Relaxed structures: Mg2CdCl6

In Mg2CdCl6, every Cd atom was replaced by Ca or Zn. Each began in the structure of Mg2CdCl6, and the atoms and the lattice relaxed within its symmetry.

Mg2ZnCl6 (C2/m), relaxed in PBE+D3(BJ) (VASP):
{"group": "C2/m", "cell": {"a": 18.632, "b": 3.595, "c": 6.201, "beta": 109.32}, "sites": [["Cl", "4i", 0.0804, 0.5, 0.9256], ["Cl", "4i", 0.084, 0, 0.4033], ["Cl", "4i", 0.2485, 0, 0.2607], ["Mg", "4i", 0.1661, 0.5, 0.3318], ["Zn", "2a", 0, 0, 0]]}

Mg2ZnCl6 (C2/m), held on the lattice of Mg2CdCl6, relaxed in PBE+D3(BJ) (VASP):
{"group": "C2/m", "cell": {"a": 19.003, "b": 3.686, "c": 6.232, "beta": 107.78}, "sites": [["Cl", "4i", 0.0796, 0.5, 0.9301], ["Cl", "4i", 0.0844, 0, 0.3974], ["Cl", "4i", 0.2479, 0, 0.2657], ["Mg", "4i", 0.166, 0.5, 0.3314], ["Zn", "2a", 0, 0, 0]]}
